Relaxed structures: ZrGeSiN4

In ZrGeSiN4, one Ge atom in 4 was replaced by Al or Bi. All runs used one cell of 28 atoms, in which the atoms and the lattice relaxed.

ZrGeSiN4 (I212121), relaxed in vdW-DF2 (VASP):
{"group": "I2_12_12_1", "cell": {"a": 6.374, "b": 7.091, "c": 7.584}, "sites": [["Ge", "4c", 0, 0.25, 0.8387], ["N", "8d", 0.0192, 0.0359, 0.9876], ["N", "8d", 0.2411, 0.2324, 0.3015], ["Si", "4b", 0.25, 0.1002, 0.5], ["Zr", "4a", 0.0927, 0.5, 0.25]]}

ZrGeSiN4 (I212121), relaxed in r2SCAN+D3(BJ) (our DFT code):
{"group": "I2_12_12_1", "cell": {"a": 5.979, "b": 7.075, "c": 7.31}, "sites": [["Ge", "4c", 0, 0.25, 0.8358], ["N", "8d", 0.0035, 0.0362, 0.9775], ["N", "8d", 0.2343, 0.2229, 0.2986], ["Si", "4b", 0.25, 0.0942, 0.5], ["Zr", "4a", 0.106, 0.5, 0.25]]}

ZrGeSiN4 (I212121), relaxed in HSE06 (our DFT code):
{"group": "I2_12_12_1", "cell": {"a": 6.031, "b": 7.029, "c": 7.34}, "sites": [["Ge", "4c", 0, 0.25, 0.8357], ["N", "8d", 0.0063, 0.0362, 0.9792], ["N", "8d", 0.2353, 0.2246, 0.2983], ["Si", "4b", 0.25, 0.0956, 0.5], ["Zr", "4a", 0.1003, 0.5, 0.25]]}

Al substituting for Ge in ZrGeSiN4 (I212121), 1 in 4, spin-polarized, relaxed in r2SCAN (our DFT code):
28
Lattice="0 -0.0052 6.0803 0 -7.0141 0.0061 7.4003 0 0" pbc="T T T"
Si 5.545 -5.953 0.011
Si 1.846 -4.588 0.016
N 7.017 -6.885 0.065
N 0.368 -3.713 0.117
Zr 0.017 -1.818 0.927
N 2.006 -5.525 1.479
N 5.403 -5.009 1.475
Ge 4.344 -3.508 1.523
Ge 3.066 -0.001 1.52
N 5.403 -2.007 1.572
N 2.006 -1.492 1.567
Zr 0.017 -5.198 2.12
N 0.368 -3.304 2.93
Si 1.846 -2.429 3.03
Si 5.545 -1.064 3.035
N 7.017 -0.131 2.981
N 3.342 -3.327 3.121
N 4.058 -0.161 3.114
Zr 3.69 -5.261 3.962
N 5.68 -2.026 4.483
N 1.702 -1.502 4.506
N 1.702 -5.52 4.62
N 5.68 -4.996 4.643
Al 6.816 -3.511 4.563
Ge 0.629 -0.004 4.56
Zr 3.69 -1.761 5.164
N 4.058 -6.861 6.012
N 3.342 -3.695 6.006

Al substituting for Ge in ZrGeSiN4 (I212121), 1 in 4, spin-polarized, relaxed in PBEsol (our DFT code):
28
Lattice="0 -0.0024 5.9898 0 -7.0482 0.0028 7.3637 0 0" pbc="T T T"
Si 1.831 -4.618 0.004
N 7.008 -6.883 0.111
N 0.345 -3.756 0.137
Zr 0.012 -1.822 0.883
N 2.01 -5.544 1.483
N 5.352 -5.04 1.491
Ge 4.303 -3.525 1.499
N 5.352 -2.01 1.507
N 2.01 -1.505 1.515
Ge 3.058 -0.001 1.497
Zr 0.012 -5.227 2.115
N 0.345 -3.294 2.86
N 7.008 -0.166 2.887
Si 1.831 -2.431 2.993
Si 5.528 -1.083 2.996
N 3.326 -3.329 3.104
N 4.029 -0.191 3.096
Zr 3.706 -5.287 3.887
N 1.677 -5.539 4.506
N 5.677 -5.043 4.53
Al 6.752 -3.526 4.494
N 5.677 -2.009 4.458
N 1.677 -1.513 4.482
Ge 0.613 -0.002 4.492
Zr 3.706 -1.765 5.101
N 4.029 -6.86 5.891
N 3.326 -3.723 5.884
Si 5.528 -5.968 5.991

Al substituting for Ge in ZrGeSiN4 (I212121), 1 in 4, spin-polarized, relaxed in vdW-DF2 (VASP):
28
Lattice="0 -0.0101 6.4514 0 -7.0342 0.0121 7.6028 0 0" pbc="T T T"
N 7.199 -6.969 0.031
Si 1.882 -4.55 0.011
N 0.387 -3.636 0.047
Zr 0.013 -1.809 1.027
N 1.984 -5.534 1.47
N 5.621 -5.028 1.471
Ge 4.475 -3.52 1.619
Ge 3.123 -0.003 1.613
N 5.621 -2.011 1.767
N 1.984 -1.506 1.768
Zr 0.013 -5.23 2.211
N 0.387 -3.403 3.191
Si 1.882 -2.489 3.227
Si 5.704 -1.033 3.234
N 7.199 -0.07 3.207
N 3.408 -3.415 3.271
N 4.195 -0.088 3.253
Zr 3.811 -5.277 4.275
N 5.779 -2.029 4.669
N 1.826 -1.511 4.692
Al 6.945 -3.525 4.845
Ge 0.674 -0.008 4.839
N 1.826 -5.538 4.997
N 5.779 -5.02 5.02
Zr 3.811 -1.773 5.415
N 4.195 -6.961 6.436
N 3.408 -3.634 6.418
Si 5.704 -6.016 6.455

Al substituting for Ge in ZrGeSiN4 (I212121), 1 in 4, spin-polarized, relaxed in r2SCAN+D3(BJ) (our DFT code):
28
Lattice="0 -0.0041 6.0205 0 -7.0209 0.0047 7.3634 0 0" pbc="T T T"
Si 5.52 -5.951 0.01
Si 1.836 -4.598 0.012
N 6.987 -6.878 0.077
N 0.361 -3.729 0.123
Zr 0.018 -1.82 0.9
N 2.007 -5.527 1.479
N 5.363 -5.017 1.479
Ge 4.317 -3.511 1.507
N 5.363 -2.006 1.536
N 2.007 -1.496 1.536
Ge 3.054 -0.001 1.505
Zr 0.018 -5.203 2.115
N 0.361 -3.294 2.892
N 6.987 -0.145 2.938
Si 1.836 -2.425 3.003
Si 5.52 -1.072 3.005
N 3.326 -3.32 3.1
N 4.036 -0.175 3.094
Zr 3.678 -5.267 3.908
Al 6.778 -3.513 4.518
N 5.663 -2.024 4.454
N 1.682 -1.505 4.481
Ge 0.622 -0.003 4.515
N 1.682 -5.522 4.555
N 5.663 -5.003 4.581
Zr 3.678 -1.76 5.128
N 4.036 -6.852 5.941
N 3.326 -3.707 5.935

Al substituting for Ge in ZrGeSiN4 (I212121), 1 in 4, spin-polarized, relaxed in HSE06 (our DFT code):
28
Lattice="0 -0.0027 6.1115 0 -6.9357 0.0033 7.4156 0 0" pbc="T T T"
Si 5.551 -5.89 0.011
Si 1.855 -4.53 0.026
N 7.027 -6.816 0.053
N 0.369 -3.666 0.128
Zr 0.013 -1.797 0.97
N 2.007 -5.459 1.486
N 5.419 -4.959 1.468
Ge 4.352 -3.469 1.53
Ge 3.079 -0.001 1.528
N 5.419 -1.978 1.591
N 2.007 -1.478 1.573
Zr 0.013 -5.14 2.09
N 0.369 -3.272 2.932
Si 1.855 -2.407 3.033
Si 5.551 -1.047 3.048
N 7.027 -0.121 3.007
N 3.357 -3.29 3.135
N 4.06 -0.15 3.135
Zr 3.68 -5.198 4.012
N 5.69 -2.012 4.505
N 1.709 -1.489 4.511
Al 6.87 -3.47 4.585
Ge 0.626 -0.002 4.584
N 1.709 -5.45 4.66
N 5.69 -4.928 4.665
Zr 3.68 -1.742 5.159
N 4.06 -6.789 6.035
N 3.357 -3.649 6.036

Bi substituting for Ge in ZrGeSiN4 (I212121), 1 in 4, spin-polarized, relaxed in r2SCAN (our DFT code):
28
Lattice="0 -0.1066 6.4773 0 -6.9025 0.1231 7.573 0 0" pbc="T T T"
Si 5.617 -5.971 0.122
N 3.441 -3.572 0.065
N 4.137 -6.888 0.156
N 7.192 -6.807 0.169
Si 1.981 -4.519 0.184
N 0.501 -3.625 0.429
Zr 0.03 -1.738 1.228
N 5.591 -4.956 1.546
N 2.055 -5.488 1.602
Ge 3.155 -0.027 1.619
Ge 4.493 -3.478 1.681
N 5.591 -2 1.816
N 2.055 -1.468 1.759
Zr 0.03 -5.218 2.133
N 0.501 -3.331 2.933
Si 1.981 -2.436 3.177
Si 5.617 -0.984 3.24
N 4.137 -0.068 3.205
N 7.192 -0.149 3.193
N 3.441 -3.384 3.296
Zr 3.704 -5.21 4.352
N 5.594 -1.888 4.702
N 1.748 -1.577 4.693
Bi 6.994 -3.531 4.919
Ge 0.624 -0.08 4.858
N 1.748 -5.486 5.146
N 5.594 -5.175 5.137
Zr 3.704 -1.852 5.487

Bi substituting for Ge in ZrGeSiN4 (I212121), 1 in 4, spin-polarized, relaxed in PBEsol (our DFT code):
28
Lattice="0 -0.1113 6.4187 0 -6.8931 0.1271 7.5753 0 0" pbc="T T T"
N 4.124 -6.856 0.129
Si 5.621 -5.959 0.123
N 7.206 -6.776 0.196
Si 1.977 -4.516 0.192
N 0.492 -3.627 0.447
Zr 0.025 -1.73 1.214
N 2.062 -5.47 1.627
N 5.585 -4.957 1.562
Ge 3.16 -0.028 1.605
Ge 4.487 -3.474 1.668
N 2.062 -1.479 1.71
N 5.585 -1.992 1.774
Zr 0.025 -5.219 2.123
N 0.492 -3.322 2.89
Si 1.977 -2.433 3.145
N 7.206 -0.173 3.141
Si 5.621 -0.99 3.213
N 4.124 -0.093 3.207
N 3.451 -3.364 3.297
Zr 3.706 -5.203 4.331
N 5.614 -1.883 4.687
N 1.736 -1.586 4.67
Ge 0.617 -0.083 4.814
Bi 7.015 -3.53 4.878
N 1.736 -5.474 5.085
N 5.614 -5.177 5.068
Zr 3.706 -1.857 5.424
N 3.451 -3.696 6.458

Bi substituting for Ge in ZrGeSiN4 (I212121), 1 in 4, spin-polarized, relaxed in vdW-DF2 (VASP):
28
Lattice="0 -0.091 6.8814 0 -6.9589 0.1133 7.7235 0 0" pbc="T T T"
N 7.308 -6.954 0.133
Si 5.723 -6.065 0.116
N 3.492 -3.526 0.112
N 4.246 -0.079 0.11
Si 2.028 -4.525 0.174
N 0.53 -3.606 0.416
Zr 0.039 -1.763 1.33
N 5.758 -5.005 1.533
N 2.049 -5.539 1.579
Ge 3.201 -0.023 1.72
Ge 4.611 -3.502 1.777
N 5.758 -2 2.021
N 2.049 -1.466 1.975
Zr 0.039 -5.242 2.224
N 0.53 -3.398 3.137
N 4.246 -6.926 3.444
N 3.492 -3.478 3.442
Si 2.028 -2.479 3.38
Si 5.723 -0.94 3.438
N 7.308 -0.051 3.421
Zr 3.775 -5.246 4.602
N 5.629 -1.856 4.916
N 1.84 -1.601 4.925
Bi 7.105 -3.548 5.218
Ge 0.65 -0.068 5.161
N 1.84 -5.494 5.511
N 5.629 -5.24 5.52
Zr 3.775 -1.849 5.833

Bi substituting for Ge in ZrGeSiN4 (I212121), 1 in 4, spin-polarized, relaxed in r2SCAN+D3(BJ) (our DFT code):
28
Lattice="0 -0.1107 6.3985 0 -6.9089 0.1258 7.5508 0 0" pbc="T T T"
N 4.119 -6.872 0.14
Si 5.6 -5.967 0.125
N 7.174 -6.792 0.185
Si 1.974 -4.531 0.188
N 0.499 -3.639 0.434
Zr 0.029 -1.736 1.197
N 2.061 -5.488 1.614
N 5.564 -4.962 1.555
Ge 3.148 -0.028 1.6
Ge 4.476 -3.482 1.663
N 2.061 -1.476 1.712
N 5.564 -2.002 1.77
Zr 0.029 -5.228 2.128
N 0.499 -3.325 2.891
Si 1.974 -2.433 3.137
N 7.174 -0.172 3.14
Si 5.6 -0.997 3.2
N 4.119 -0.093 3.185
N 3.434 -3.369 3.275
Zr 3.693 -5.217 4.297
N 5.592 -1.891 4.665
N 1.731 -1.58 4.652
Ge 0.618 -0.083 4.799
Bi 6.977 -3.537 4.862
N 1.731 -5.495 5.072
N 5.592 -5.184 5.059
Zr 3.693 -1.858 5.426
N 3.434 -3.706 6.449
